BaCaF2Br2 (R3m)

This crystal was built from BaCdF2I2 (R3m; itself made from CdF2 by substitution) by replacing Cd by Ca, then replacing I by Br.

How was it computed?
We optimised the atoms and lattice with plane-wave PBEsol in Quantum ESPRESSO, keeping the symmetry. We then ran the hybrid PBEsol0 (VASP) and LAK (VASP) on the result. For comparison we relaxed it with the machine-learned potential SevenNet-l3i5.

Computing times, on virtual CPUs of a shared server
Method | k-points | One run
PBEsol (Quantum ESPRESSO) | 7×7×7 | 3.2 min on 4 CPUs
LAK (VASP) | 7×7×7 | not given
PBEsol0 (VASP) | 4×4×4 | not given
SevenNet-l3i5 | n/a | under 1 s on 1 CPU
One run is the wall time to compute the 6-atom cell from scratch, at fixed geometry with those k-points, plus any analysis of its bands, orbitals and charges, which differs between methods.

A machine-learned potential finds that this structure, once disturbed, distorts and gains at least 23 meV per atom. The formation energy's elemental references include the Br2 molecule.

Where are the atoms?
The crystal is trigonal (R3m). Its primitive cell in extended XYZ format, in Å:
6
Lattice="-4.1833 0 0 2.0917 -3.6228 0 2.0917 1.2076 10.1384" pbc="T T T"
F 2.092 -1.208 9.28
F 0 0 4.024
Ca 0 -2.415 9.64
Br 0 -2.415 6.704
Br -2.092 -1.208 1.276
Ba -2.092 -1.208 4.561

Ba has 4 Br at 3.23 to 3.28 and 3 F at 2.47 Å; Ca has 4 Br at 2.94 to 3.00 and 3 F at 2.44 Å.

What is known of its stability?
At 0 K, local-orbital PBE+D3 in the program SIESTA finds a vibration that is very soft or unstable.

What does the calculation predict?
Band gap (eV): PBEsol gives 4.68, PBEsol0 gives 6.65, LAK gives 5.25
Formation energy (eV/atom): PBEsol gives −3.010, SevenNet-l3i5 gives −2.980
Volume per atom (Å³): PBEsol gives 25.61, SevenNet-l3i5 gives 27.49
Bulk modulus (GPa): SevenNet-l3i5 gives 30
Harmonic-mean electron mass (m_e): LAK gives 0.483
Harmonic-mean hole mass (m_e): LAK gives 1.87
Highest TO phonon at Γ (cm⁻¹): SevenNet-l3i5 gives 285

In PBEsol the gap is direct; the valence edge is mainly Br p.